Relaxed structures: Ti3O

In Ti3O, every O atom was replaced by C, N, S or Se. Each began in the structure of Ti3O, and the atoms and the lattice relaxed within its symmetry.

Ti3O (R-3c), relaxed in vdW-DF2 (VASP):
{"group": "R-3c", "cell": {"a": 5.23, "c": 14.592}, "sites": [["O", "6b", 0, 0, 0], ["Ti", "18e", 0, 0.3402, 0.75]]}

Ti3C (R-3c), relaxed in r2SCAN (our DFT code):
{"group": "R-3c", "cell": {"a": 5.209, "c": 14.693}, "sites": [["C", "6b", 0, 0, 0], ["Ti", "18e", 0, 0.3403, 0.75]]}

Ti3C (R-3c), relaxed in PBEsol (our DFT code):
{"group": "R-3c", "cell": {"a": 5.156, "c": 14.602}, "sites": [["C", "6b", 0, 0, 0], ["Ti", "18e", 0, 0.3387, 0.75]]}

Ti3C (R-3c), relaxed in vdW-DF2 (VASP):
{"group": "R-3c", "cell": {"a": 5.287, "c": 14.89}, "sites": [["C", "6b", 0, 0, 0], ["Ti", "18e", 0, 0.3383, 0.25]]}

Ti3C (R-3c), relaxed in HSE06 (our DFT code):
{"group": "R-3c", "cell": {"a": 5.189, "c": 14.581}, "sites": [["C", "6b", 0, 0, 0], ["Ti", "18e", 0, 0.3413, 0.25]]}

Ti3N (R-3c), relaxed in vdW-DF2 (VASP):
{"group": "R-3c", "cell": {"a": 5.222, "c": 14.725}, "sites": [["N", "6b", 0, 0, 0], ["Ti", "18e", 0, 0.3442, 0.75]]}

Ti3S (R-3c), relaxed in PBEsol (our DFT code):
{"group": "R-3c", "cell": {"a": 5.382, "c": 15.854}, "sites": [["S", "6b", 0, 0, 0], ["Ti", "18e", 0, 0.3092, 0.75]]}

Ti3S (R-3c), relaxed in vdW-DF2 (VASP):
{"group": "R-3c", "cell": {"a": 5.609, "c": 15.967}, "sites": [["S", "6b", 0, 0, 0], ["Ti", "18e", 0, 0.3007, 0.25]]}

Ti3S (R-3c), relaxed in HSE06 (our DFT code):
{"group": "R-3c", "cell": {"a": 5.376, "c": 16.04}, "sites": [["S", "6b", 0, 0, 0], ["Ti", "18e", 0, 0.3132, 0.75]]}

Ti3Se (R-3c), unstable to distortion according to a learned potential, relaxed in PBEsol (our DFT code):
{"group": "R-3c", "cell": {"a": 5.66, "c": 15.694}, "sites": [["Se", "6b", 0, 0, 0], ["Ti", "18e", 0, 0.2873, 0.25]]}

Ti3Se (R-3c), unstable to distortion according to a learned potential, relaxed in vdW-DF2 (VASP):
{"group": "R-3c", "cell": {"a": 5.935, "c": 15.792}, "sites": [["Se", "6b", 0, 0, 0], ["Ti", "18e", 0, 0.2779, 0.75]]}

Ti3Se (R-3c), unstable to distortion according to a learned potential, relaxed in HSE06 (our DFT code):
{"group": "R-3c", "cell": {"a": 5.64, "c": 15.984}, "sites": [["Se", "6b", 0, 0, 0], ["Ti", "18e", 0, 0.289, 0.25]]}

Ti3Se (R-3c), unstable to distortion according to a learned potential, relaxed in LDA (CP2K):
{"group": "R-3c", "cell": {"a": 5.623, "c": 15.45}, "sites": [["Se", "6b", 0, 0, 0], ["Ti", "18e", 0, 0.285, 0.75]]}

Ti3C (R-3c), held on the lattice of Ti3O, relaxed in r2SCAN (our DFT code):
{"group": "R-3c", "cell": {"a": 5.132, "c": 14.295}, "sites": [["C", "6b", 0, 0, 0], ["Ti", "18e", 0, 0.336, 0.25]]}

Ti3C (R-3c), held on the lattice of Ti3O, relaxed in PBEsol (our DFT code):
{"group": "R-3c", "cell": {"a": 5.084, "c": 14.217}, "sites": [["C", "6b", 0, 0, 0], ["Ti", "18e", 0, 0.3345, 0.25]]}

Ti3C (R-3c), held on the lattice of Ti3O, relaxed in vdW-DF2 (VASP):
{"group": "R-3c", "cell": {"a": 5.23, "c": 14.591}, "sites": [["C", "6b", 0, 0, 0], ["Ti", "18e", 0, 0.335, 0.75]]}

Ti3C (R-3c), held on the lattice of Ti3O, relaxed in HSE06 (our DFT code):
{"group": "R-3c", "cell": {"a": 5.105, "c": 14.245}, "sites": [["C", "6b", 0, 0, 0], ["Ti", "18e", 0, 0.337, 0.75]]}
